Ba3SiN3 (R-3)

Ba3SiN3 was built from Sr3GeN3 (R-3) by replacing Ge by Si, then replacing Sr by Ba.

HSE06: hybrid DFT (VASP), gave the structure
r2SCAN: meta-GGA DFT (VASP), relaxed for itself
MACE-MPA-0+D3(BJ): machine-learned potential, relaxed for itself
SCAN: meta-GGA DFT (VASP), at the HSE06 geometry

Computing times, on virtual CPUs of a shared AMD EPYC server
Method | k-points | One run
HSE06 (VASP) | 3×3×3 | 8.3 min on 16 CPUs
r2SCAN (VASP) | 4×4×4 | 6.9 min on 1 CPU
SCAN (VASP) | 4×4×4 | 20 min on 1 CPU
TASK (VASP) | 4×4×4 | 6.6 min on 1 CPU
PBEsol0 (VASP) | 2×2×2 | 2.2 min on 8 CPUs
MACE-MPA-0+D3(BJ) | n/a | under 1 s on 1 CPU
One run is the wall time to compute the 14-atom cell from scratch, at fixed geometry with those k-points, plus any analysis of its bands, orbitals and charges, which differs between methods. Semilocal runs correct the energies, forces and stresses of HSE06 (VASP) for a coarse k-mesh, and a single run's time leaves them out.

The HSE06 k-mesh is coarse, which can put its gap about 0.05 eV off.

The crystal is trigonal (R-3). Its primitive cell in extended XYZ format, in Å:
14
Lattice="5.0322 2.9053 3.5379 -5.0322 2.9053 3.5379 0 -5.8107 3.5379" pbc="T T T"
N -0.594 1.589 7.247
N 0.594 -1.589 3.366
N -1.079 -1.309 7.247
N 1.079 1.309 3.366
N 1.673 -0.28 7.247
N -1.673 0.28 3.366
Si 0 0 3.48
Si 0 0 7.133
Ba -0.989 -3.299 5.302
Ba 0.989 3.299 5.312
Ba 3.351 0.793 5.302
Ba -3.351 -0.793 5.312
Ba -2.362 2.506 5.302
Ba 2.362 -2.506 5.312

Method | Band gap (eV) | Formation energy (eV/atom) | Volume per atom (Å³) | Bulk modulus (GPa)
HSE06 | 0.39 | −0.780 | 22.17 | n/a
r2SCAN | 0.14 | −0.940 | 22.25 | n/a
MACE-MPA-0+D3(BJ) | n/a | −0.874 | 21.68 | 53
SCAN | 0.15 | n/a | n/a | n/a

In VASP, PBEsol gives a formation energy of −0.859 eV/atom (while in GPAW it gives −0.776 eV/atom). The hybrid PBEsol0 in the program VASP disagrees on the band gap, giving 1.04 eV.

At 0 K, MACE-MPA-0+D3(BJ) finds no imaginary vibration at the zone centre.